Relaxed structures: Pt3S4Te2

In Pt3S4Te2, one Te atom in 6 was replaced by P, Sb or Bi. All runs used one cell of 27 atoms, in which the atoms and the lattice relaxed.

Pt3S4Te2 (C2/m), relaxed in r2SCAN+D3(BJ) (our DFT code):
{"group": "C2/m", "cell": {"a": 6.364, "b": 11.069, "c": 5.661, "beta": 94.5}, "sites": [["Pt", "2a", 0, 0, 0], ["Pt", "4g", 0, 0.3261, 0], ["S", "8j", 0.1853, 0.1624, 0.2093], ["Te", "4i", 0.1764, 0.5, 0.2663]]}

Pt3S4Te2 (C2/m), relaxed in rVV10 (our DFT code):
{"group": "C2/m", "cell": {"a": 6.537, "b": 11.333, "c": 5.441, "beta": 93.79}, "sites": [["Pt", "2a", 0, 0, 0], ["Pt", "4g", 0, 0.3265, 0], ["S", "8j", 0.1829, 0.1621, 0.2198], ["Te", "4i", 0.1739, 0.5, 0.2809]]}

Pt3S4Te2 (C2/m), relaxed in r2SCAN+rVV10 (our DFT code):
{"group": "C2/m", "cell": {"a": 6.359, "b": 11.068, "c": 5.738, "beta": 94.86}, "sites": [["Pt", "2a", 0, 0, 0], ["Pt", "4g", 0, 0.3261, 0], ["S", "8j", 0.1865, 0.1624, 0.2074], ["Te", "4i", 0.178, 0.5, 0.2637]]}

Pt3S4Te2 (C2/m), relaxed in SCAN+rVV10 (VASP):
{"group": "C2/m", "cell": {"a": 6.326, "b": 11.017, "c": 5.735, "beta": 94.87}, "sites": [["Pt", "2a", 0, 0, 0], ["Pt", "4g", 0, 0.326, 0], ["S", "8j", 0.1864, 0.1624, 0.2056], ["Te", "4i", 0.1775, 0.5, 0.2596]]}

Pt3S4Te2 (C2/m), relaxed in HSE06+D3(BJ) (our DFT code):
{"group": "C2/m", "cell": {"a": 6.326, "b": 11.026, "c": 5.262, "beta": 93.81}, "sites": [["Pt", "2a", 0, 0, 0], ["Pt", "4g", 0, 0.3261, 0], ["S", "8j", 0.1824, 0.1626, 0.222], ["Te", "4i", 0.1746, 0.5, 0.2776]]}

P substituting for Te in Pt3S4Te2 (C2/m), 1 in 6, relaxed in r2SCAN+D3(BJ) (our DFT code):
27
Lattice="3.1307 5.5385 -5.103 3.1307 -5.5385 -5.103 -6.487 0 -5.2153" pbc="T T T"
Te -2.313 0 -11.793
Te 4.103 0 -11.716
S -2.215 -3.765 -11.487
S 0.958 -1.837 -11.455
S 0.958 1.837 -11.455
S -2.215 3.765 -11.487
Pt -0.12 -3.672 -10.277
Pt -0.154 0 -10.317
Pt -0.12 3.672 -10.277
S -1.272 -1.768 -9.138
S -1.272 1.768 -9.138
Te 1.987 0 -8.808
S 1.007 -1.787 -6.318
P -2.272 0 -6.315
S 1.007 1.787 -6.318
Pt -0.079 -3.609 -5.155
Pt -0.122 0 -5.159
Pt -0.079 3.609 -5.155
Pt 3.132 -1.923 -5.129
Pt 3.132 1.923 -5.129
S 2.024 -3.735 -3.965
S -1.178 -1.787 -3.985
S -1.178 1.787 -3.985
S 2.024 3.735 -3.965
Te -4.338 0 -3.705
Te 2.144 0 -3.614
Pt 0.005 0 -0.015

P substituting for Te in Pt3S4Te2 (C2/m), 1 in 6, relaxed in rVV10 (our DFT code):
27
Lattice="3.1706 5.6504 -5.17 3.1706 -5.6504 -5.17 -6.633 0 -5.3227" pbc="T T T"
Te -2.39 0 -11.993
Te 4.145 0 -11.893
S -2.293 -3.841 -11.683
S -2.293 3.841 -11.683
S 0.937 -1.872 -11.632
S 0.937 1.872 -11.632
Pt -0.201 0 -10.467
S -1.343 -1.809 -9.275
S -1.343 1.809 -9.275
Te 1.981 0 -8.925
S 1.012 -1.822 -6.418
P -2.328 0 -6.43
S 1.012 1.822 -6.418
Pt -3.332 -1.9 -5.275
Pt -3.332 1.9 -5.275
Pt -0.102 -3.684 -5.237
Pt 3.173 -1.961 -5.192
Pt -0.147 0 -5.243
Pt 3.173 1.961 -5.192
Pt -0.102 3.684 -5.237
S 2.038 -3.813 -4.017
S -1.227 -1.822 -4.05
S -1.227 1.822 -4.05
S 2.038 3.813 -4.017
Te -4.45 0 -3.772
Te 2.156 0 -3.651
Pt 0.006 0 -0.02

P substituting for Te in Pt3S4Te2 (C2/m), 1 in 6, relaxed in r2SCAN+rVV10 (our DFT code):
27
Lattice="3.1346 5.5392 -5.148 3.1346 -5.5392 -5.148 -6.4873 0 -5.2565" pbc="T T T"
Te -2.308 0 -11.886
Te 4.111 0 -11.809
S -2.212 -3.764 -11.575
S -2.212 3.764 -11.575
S 0.962 -1.84 -11.546
S 0.962 1.84 -11.546
Pt -0.115 -3.672 -10.361
Pt -0.148 0 -10.405
Pt -0.115 3.672 -10.361
S -1.268 -1.768 -9.223
S -1.268 1.768 -9.223
Te 1.993 0 -8.893
S 1.008 -1.789 -6.367
P -2.271 0 -6.357
S 1.008 1.789 -6.367
Pt -0.076 -3.609 -5.199
Pt 3.136 -1.924 -5.177
Pt -0.119 0 -5.202
Pt 3.136 1.924 -5.177
Pt -0.076 3.609 -5.199
S 2.029 -3.733 -4.007
S -1.173 -1.789 -4.025
S -1.173 1.789 -4.025
S 2.029 3.733 -4.007
Te -4.339 0 -3.741
Te 2.148 0 -3.66
Pt 0.004 0 -0.014

P substituting for Te in Pt3S4Te2 (C2/m), 1 in 6, relaxed in SCAN+rVV10 (VASP):
27
Lattice="3.1275 5.5168 -5.1028 3.1275 -5.5168 -5.1028 -6.4462 0 -5.1941" pbc="T T T"
Te -2.284 0 -11.763
Te 4.096 0 -11.684
S -2.187 -3.749 -11.473
S -2.187 3.749 -11.473
S 0.976 -1.833 -11.432
S 0.976 1.833 -11.432
Pt -0.101 -3.657 -10.265
Pt -0.128 0 -10.314
Pt -0.101 3.657 -10.265
S -1.229 -1.766 -9.149
S -1.229 1.766 -9.149
Te 1.995 0 -8.809
S 1.007 -1.782 -6.282
P -2.248 0 -6.297
S 1.007 1.782 -6.282
Pt -0.07 -3.594 -5.135
Pt 3.131 -1.917 -5.132
Pt -0.11 0 -5.132
Pt 3.131 1.917 -5.132
Pt -0.07 3.594 -5.135
S 2.036 -3.72 -3.972
S -1.167 -1.781 -3.978
S -1.167 1.781 -3.978
S 2.036 3.72 -3.972
Te -4.31 0 -3.713
Te 2.152 0 -3.632
Pt 0.003 0 -0.023

Sb substituting for Te in Pt3S4Te2 (C2/m), 1 in 6, relaxed in r2SCAN+D3(BJ) (our DFT code):
27
Lattice="3.0925 5.5777 -5.0951 3.0925 -5.5777 -5.0951 -6.5735 0 -5.3122" pbc="T T T"
Te -2.407 0 -11.803
Te 4.026 0 -11.72
S -2.346 -3.749 -11.527
S -2.346 3.749 -11.527
S 0.843 -1.796 -11.446
S 0.843 1.796 -11.446
Pt -0.248 -3.642 -10.355
Pt -3.485 -1.926 -10.37
Pt -3.485 1.926 -10.37
Pt -0.248 3.642 -10.355
Pt -0.273 0 -10.263
S -1.429 -1.764 -9.103
S -1.429 1.764 -9.103
Te 1.934 0 -8.808
Sb -2.299 0 -6.774
S 1.019 -1.816 -6.336
S 1.019 1.816 -6.336
Pt -0.13 -3.642 -5.185
Pt -0.12 0 -5.249
Pt -0.13 3.642 -5.185
S -1.25 -1.775 -4.1
S -1.25 1.775 -4.1
S 1.959 -3.773 -3.971
S 1.959 3.773 -3.971
Te -4.383 0 -3.839
Te 2.026 0 -3.595
Pt 0.004 0 -0.009

Sb substituting for Te in Pt3S4Te2 (C2/m), 1 in 6, relaxed in rVV10 (our DFT code):
27
Lattice="3.1388 5.6884 -5.1673 3.1388 -5.6884 -5.1673 -6.7214 0 -5.4174" pbc="T T T"
Te -2.487 0 -12.026
Te 4.08 0 -11.907
S -2.414 -3.827 -11.721
S -2.414 3.827 -11.721
S 0.833 -1.836 -11.633
S 0.833 1.836 -11.633
Pt -3.588 -1.962 -10.552
Pt -3.588 1.962 -10.552
Pt -0.281 -3.718 -10.516
Pt -0.281 3.718 -10.516
Pt -0.313 0 -10.44
S -1.494 -1.795 -9.259
S -1.494 1.795 -9.259
Te 1.929 0 -8.935
Sb -2.348 0 -6.895
S 1.024 -1.85 -6.435
S 1.024 1.85 -6.435
Pt -6.716 0 -5.424
Pt -0.149 -3.716 -5.267
Pt -0.14 0 -5.324
Pt -0.149 3.716 -5.267
S -1.294 -1.813 -4.157
S -1.294 1.813 -4.157
S 1.98 -3.847 -4.023
S 1.98 3.847 -4.023
Te -4.492 0 -3.895
Te 2.045 0 -3.637

Sb substituting for Te in Pt3S4Te2 (C2/m), 1 in 6, relaxed in r2SCAN+rVV10 (our DFT code):
27
Lattice="3.0926 5.5772 -5.1622 3.0926 -5.5772 -5.1622 -6.5685 0 -5.379" pbc="T T T"
Te -2.398 0 -11.929
Te 4.028 0 -11.859
S -2.347 -3.744 -11.665
S -2.347 3.744 -11.665
S 0.846 -1.795 -11.588
S 0.846 1.795 -11.588
Pt -0.248 -3.641 -10.493
Pt -3.478 -1.928 -10.497
Pt -3.478 1.928 -10.497
Pt -0.248 3.641 -10.493
Pt -0.267 0 -10.394
S -1.418 -1.771 -9.231
S -1.418 1.771 -9.231
Te 1.94 0 -8.943
Sb -2.302 0 -6.843
S 1.023 -1.816 -6.406
S 1.023 1.816 -6.406
Pt -0.128 -3.64 -5.255
Pt -0.117 0 -5.319
Pt -0.128 3.64 -5.255
S -1.248 -1.774 -4.168
S -1.248 1.774 -4.168
S 1.958 -3.773 -4.033
S 1.958 3.773 -4.033
Te -4.382 0 -3.906
Te 2.028 0 -3.651
Pt 0.001 0 -0.01

Sb substituting for Te in Pt3S4Te2 (C2/m), 1 in 6, relaxed in SCAN+rVV10 (VASP):
27
Lattice="3.088 5.5507 -5.1468 3.088 -5.5507 -5.1468 -6.5216 0 -5.3405" pbc="T T T"
Te -2.359 0 -11.855
Te 4.021 0 -11.81
S -2.311 -3.719 -11.609
S -2.311 3.719 -11.609
S 0.852 -1.783 -11.519
S 0.852 1.783 -11.519
Pt -0.228 -3.618 -10.435
Pt -3.434 -1.919 -10.449
Pt -3.434 1.919 -10.449
Pt -0.228 3.618 -10.435
Pt -0.241 0 -10.334
S -1.38 -1.773 -9.194
S -1.38 1.773 -9.194
Te 1.964 0 -8.918
Sb -2.282 0 -6.782
S 1.029 -1.801 -6.379
S 1.029 1.801 -6.379
Pt -0.101 0 -5.286
Pt -0.115 -3.623 -5.235
Pt -0.115 3.623 -5.235
S -1.227 -1.771 -4.151
S -1.227 1.771 -4.151
S 1.966 -3.753 -4.042
S 1.966 3.753 -4.042
Te -4.35 0 -3.89
Te 2.029 0 -3.66
Pt 0.002 0 -0.023

Sb substituting for Te in Pt3S4Te2 (C2/m), 1 in 6, relaxed in HSE06+D3(BJ) (our DFT code):
27
Lattice="3.0651 5.5266 -4.8818 3.0651 -5.5266 -4.8818 -6.5264 0 -5.0966" pbc="T T T"
Te -2.369 0 -11.323
Te 3.978 0 -11.269
S -2.335 -3.714 -11.089
S -2.335 3.714 -11.089
S 0.823 -1.79 -11.007
S 0.823 1.79 -11.007
Pt -0.265 -3.595 -9.905
Pt -3.461 -1.922 -9.95
Pt -3.461 1.922 -9.95
Pt -0.265 3.595 -9.905
Pt -0.266 0 -9.813
S -1.422 -1.748 -8.683
S -1.422 1.748 -8.683
Te 1.955 0 -8.424
Sb -2.294 0 -6.491
S 1.004 -1.782 -6.127
S 1.004 1.782 -6.127
Pt -0.129 -3.591 -4.986
Pt -0.121 0 -5.022
Pt -0.129 3.591 -4.986
S -1.244 -1.761 -3.883
S -1.244 1.761 -3.883
S 1.934 -3.735 -3.788
S 1.934 3.735 -3.788
Te -4.38 0 -3.644
Te 2.016 0 -3.434
Pt -0.004 0 -0.025

Bi substituting for Te in Pt3S4Te2 (C2/m), 1 in 6, relaxed in r2SCAN+D3(BJ) (our DFT code):
27
Lattice="3.0662 5.5742 -5.2172 3.0662 -5.5742 -5.2172 -6.5854 0 -5.4848" pbc="T T T"
Te -2.446 0 -12.096
Te 3.982 0 -11.99
S -2.379 -3.743 -11.805
S -2.379 3.743 -11.805
S 0.8 -1.795 -11.717
S 0.8 1.795 -11.717
Pt -3.528 -1.927 -10.661
Pt -3.528 1.927 -10.661
Pt -0.294 -3.624 -10.611
Pt -0.294 3.624 -10.611
Pt -0.32 0 -10.541
S -1.489 -1.755 -9.378
S -1.489 1.755 -9.378
Te 1.885 0 -9.073
Bi -2.295 0 -7.023
S 1.007 -1.821 -6.472
S 1.007 1.821 -6.472
Pt -0.118 0 -5.38
Pt -0.151 -3.64 -5.328
Pt -0.151 3.64 -5.328
S -1.27 -1.77 -4.248
S -1.27 1.77 -4.248
S 1.926 -3.772 -4.094
S 1.926 3.772 -4.094
Te -4.395 0 -3.989
Te 1.984 0 -3.709
Pt 0.004 0 -0.005

Bi substituting for Te in Pt3S4Te2 (C2/m), 1 in 6, relaxed in rVV10 (our DFT code):
27
Lattice="3.1156 5.6886 -5.2408 3.1156 -5.6886 -5.2408 -6.7421 0 -5.5393" pbc="T T T"
Te -2.534 0 -12.226
Te 4.038 0 -12.076
S -2.449 -3.827 -11.9
S -2.449 3.827 -11.9
S 0.79 -1.837 -11.8
S 0.79 1.837 -11.8
Pt -0.327 -3.703 -10.67
Pt -3.639 -1.963 -10.75
Pt -3.639 1.963 -10.75
Pt -0.327 3.703 -10.67
Pt -0.362 0 -10.622
S -1.56 -1.786 -9.443
S -1.56 1.786 -9.443
Te 1.881 0 -9.097
Bi -2.344 0 -7.096
S 1.008 -1.854 -6.52
S 1.008 1.854 -6.52
Pt -6.735 0 -5.542
Pt -0.171 -3.716 -5.357
Pt -0.14 0 -5.402
Pt -0.171 3.716 -5.357
S -1.317 -1.809 -4.253
S -1.317 1.809 -4.253
S 1.951 -3.849 -4.101
S 1.951 3.849 -4.101
Te -4.509 0 -3.995
Te 2.007 0 -3.705

Bi substituting for Te in Pt3S4Te2 (C2/m), 1 in 6, relaxed in r2SCAN+rVV10 (our DFT code):
27
Lattice="3.063 5.5753 -5.2648 3.063 -5.5753 -5.2648 -6.5862 0 -5.5393" pbc="T T T"
Te -2.447 0 -12.191
Te 3.977 0 -12.092
S -2.385 -3.74 -11.911
S -2.385 3.74 -11.911
S 0.795 -1.794 -11.82
S 0.795 1.794 -11.82
Pt -3.531 -1.927 -10.756
Pt -3.531 1.927 -10.756
Pt -0.301 -3.625 -10.717
Pt -0.301 3.625 -10.717
Pt -0.324 0 -10.634
S -1.49 -1.76 -9.469
S -1.49 1.76 -9.469
Te 1.883 0 -9.168
Bi -2.298 0 -7.086
S 1.008 -1.82 -6.523
S 1.008 1.82 -6.523
Pt -0.153 -3.64 -5.38
Pt -0.12 0 -5.433
Pt -0.153 3.64 -5.38
S -1.274 -1.77 -4.301
S -1.274 1.77 -4.301
S 1.92 -3.773 -4.14
S 1.92 3.773 -4.14
Te -4.399 0 -4.043
Te 1.979 0 -3.747
Pt 0.002 0 -0.007

Bi substituting for Te in Pt3S4Te2 (C2/m), 1 in 6, relaxed in SCAN+rVV10 (VASP):
27
Lattice="3.0512 5.5454 -5.2764 3.0512 -5.5454 -5.2764 -6.5388 0 -5.5385" pbc="T T T"
Te -2.426 0 -12.186
Te 3.962 0 -12.092
S -2.362 -3.723 -11.91
S -2.362 3.723 -11.91
S 0.807 -1.789 -11.841
S 0.807 1.789 -11.841
Pt -3.49 -1.92 -10.763
Pt -3.49 1.92 -10.763
Pt -0.293 -3.601 -10.73
Pt -0.3 0 -10.672
Pt -0.293 3.601 -10.73
S -1.443 -1.76 -9.513
S -1.443 1.76 -9.513
Te 1.879 0 -9.214
Bi -2.285 0 -7.061
S 1.011 -1.805 -6.502
S 1.011 1.805 -6.502
Pt -0.148 -3.618 -5.388
Pt -0.111 0 -5.421
Pt -0.148 3.618 -5.388
S -1.265 -1.762 -4.313
S -1.265 1.762 -4.313
S 1.909 -3.755 -4.159
S 1.909 3.755 -4.159
Te -4.364 0 -4.062
Te 1.984 0 -3.777
Pt -0.003 0 -0.003

Bi substituting for Te in Pt3S4Te2 (C2/m), 1 in 6, relaxed in HSE06+D3(BJ) (our DFT code):
27
Lattice="3.0443 5.5308 -4.9712 3.0443 -5.5308 -4.9712 -6.5356 0 -5.2245" pbc="T T T"
Te -2.396 0 -11.554
Te 3.936 0 -11.48
S -2.356 -3.72 -11.296
S -2.356 3.72 -11.296
S 0.791 -1.797 -11.195
S 0.791 1.797 -11.195
Pt -3.495 -1.92 -10.179
Pt -3.495 1.92 -10.179
Pt -0.301 -3.585 -10.078
Pt -0.301 3.585 -10.078
Pt -0.304 0 -10.026
S -1.479 -1.741 -8.9
S -1.479 1.741 -8.9
Te 1.908 0 -8.608
Bi -2.28 0 -6.677
S 0.985 -1.793 -6.227
S 0.985 1.793 -6.227
Pt -0.148 -3.601 -5.086
Pt -0.113 0 -5.103
Pt -0.148 3.601 -5.086
S -1.254 -1.762 -3.979
S -1.254 1.762 -3.979
S 1.914 -3.735 -3.883
S 1.914 3.735 -3.883
Te -4.395 0 -3.75
Te 1.988 0 -3.52
Pt -0.003 0 -0.029
